Computed properties of Lu2B3C (Imm2)

Lu2B3C was built from YB2 (P6/mmm) by replacing 25% of the B by C in an ordered pattern, then replacing Y by Lu.

r2SCAN: meta-GGA DFT, gave the structure
HSE06: hybrid DFT, relaxed for itself
PBEsol: plane-wave DFT, relaxed for itself
PET-OMAD-S: machine-learned potential, relaxed for itself

Computing times, on virtual CPUs of a shared AMD EPYC server
Method | k-points | One run
r2SCAN | 14×14×14 | 2.8 min on 1 CPU
PBEsol | 14×14×14 | 1.9 min on 1 CPU
HSE06 | 11×11×11 | 54 s on 8 CPUs
PET-OMAD-S | n/a | 1.1 s on 1 CPU
One run is the wall time to compute the 6-atom cell from scratch, at fixed geometry with those k-points, plus any analysis of its bands, orbitals and charges, which differs between methods.

The formation energy's elemental references include diamond-cubic C. HSE06 tends to make a metal's bands too wide and its moments too large, so a GGA is often nearer to measurement. The density of states is a broadened average over interpolated bands, and can be 20% or more from the value at the Fermi level itself.

The crystal is orthorhombic (Imm2). Its primitive cell in extended XYZ format, in Å:
6
Lattice="3.1124 0 0 1.5562 2.6957 3.7359 -1.5562 -2.6957 3.7359" pbc="T T T"
C 1.556 -0.877 5.604
B 1.556 -0.914 1.868
B 1.556 0.92 1.868
B 1.556 0.869 5.604
Lu 3.112 0.001 0.003
Lu 3.112 0.001 3.733

At 0 K, r2SCAN finds no imaginary vibration at the zone centre.

Formation energy (eV/atom): r2SCAN gives −0.667, HSE06 gives −0.587, PBEsol gives −0.659, PET-OMAD-S gives −0.526
Volume per atom (Å³): r2SCAN gives 10.45, HSE06 gives 10.50, PBEsol gives 10.22, PET-OMAD-S gives 10.28
Bulk modulus (GPa): PBEsol gives 207, PET-OMAD-S gives 144
Density of states at E_F (states/eV per atom): r2SCAN gives 0.19, HSE06 gives 0.18, PBEsol gives 0.20
Shear modulus (GPa): PBEsol gives 202, PET-OMAD-S gives 259
Debye temperature from elasticity (K): PBEsol gives 654, PET-OMAD-S gives 730

It has no band gap in r2SCAN, and the states at the Fermi level are mainly Lu d and B p. It has none in HSE06 either.